Computed properties of SnGeSi2S8 (Pmmm)

SnGeSi2S8 was derived from SnGeSi2O8 (Pmmm; itself made from SiO2 by substitution) by replacing O by S.

Method
The geometry is from PBEsol (VASP, 520 eV cutoff) under symmetry constraints. Values from the machine-learned potential MACE-MPA-0 follow a separate relaxation.

Computing times, on virtual CPUs of a shared server
Method | k-points | One run
PBEsol (VASP) | 9×4×4 | 3.3 min on 2 CPUs
MACE-MPA-0 | n/a | under 1 s on 1 CPU
One run is the wall time to compute the 12-atom cell from scratch, at fixed geometry with those k-points, plus any analysis of its bands, orbitals and charges, which differs between methods.

A machine-learned potential finds that this structure, once disturbed, distorts and gains at least 223 meV per atom. The density of states is a broadened average over interpolated bands, and can be 20% or more from the value at the Fermi level itself. The formation energy's elemental references include the S8 molecule.

Properties
Method | Formation energy (eV/atom) | Volume per atom (Å³) | Density of states within 0.4 eV of E_F (states/eV per atom)
PBEsol | −0.243 | 19.24 | 0.17
MACE-MPA-0 | −0.141 | 20.26 | n/a

It has no band gap in PBEsol, and the states at the Fermi level are mainly S p.

Stability
At 0 K, MACE-MPA-0 finds it unstable, with imaginary vibration at the zone centre (down to 208i cm⁻¹).

Structure
data_SnGeSi2S8
_symmetry_space_group_name_H-M 'Pmmm'
_symmetry_Int_Tables_number 47
_cell_length_a 3.487
_cell_length_b 8.062
_cell_length_c 8.212
_cell_angle_alpha 90
_cell_angle_beta 90
_cell_angle_gamma 90
loop_
_atom_site_label
_atom_site_fract_x
_atom_site_fract_y
_atom_site_fract_z
S1 0 0.2888 0
S2 0.5 0.5 0.322
S3 0 0.1969 0.5
S4 0.5 0 0.1826
Si1 0 0 0
Si2 0 0.5 0.5
Ge1 0.5 0 0.5
Sn1 0.5 0.5 0